Relaxed structures: VPtPd6

In VPtPd6, a fraction x of the Pt atoms was replaced by Ni. Every composition used one cell of 16 atoms with 2 of these sites, and the atoms and the lattice relaxed.

VPtPd6 (P4/mmm), spin-polarized, relaxed in PBEsol:
{"group": "P4/mmm", "cell": {"a": 5.479, "c": 3.82}, "sites": [["Pd", "2f", 0, 0.5, 0], ["Pd", "4k", 0.2433, 0.2433, 0.5], ["Pt", "1c", 0.5, 0.5, 0], ["V", "1a", 0, 0, 0]]}

VPtPd6 (P4/mmm), spin-polarized, relaxed in HSE06 (doubtful):
{"group": "P4/mmm", "cell": {"a": 5.473, "c": 3.982}, "sites": [["Pd", "2f", 0, 0.5, 0], ["Pd", "4k", 0.2464, 0.2464, 0.5], ["Pt", "1c", 0.5, 0.5, 0], ["V", "1a", 0, 0, 0]]}

VNiPd6 (P4/mmm), relaxed in PBEsol:
{"group": "P4/mmm", "cell": {"a": 5.392, "c": 3.793}, "sites": [["Ni", "1c", 0.5, 0.5, 0], ["Pd", "2f", 0, 0.5, 0], ["Pd", "4k", 0.2479, 0.2479, 0.5], ["V", "1a", 0, 0, 0]]}

VNiPd6 (P4/mmm), relaxed in HSE06:
{"group": "P4/mmm", "cell": {"a": 5.438, "c": 3.807}, "sites": [["Ni", "1c", 0.5, 0.5, 0], ["Pd", "2f", 0, 0.5, 0], ["Pd", "4k", 0.2452, 0.2452, 0.5], ["V", "1a", 0, 0, 0]]}
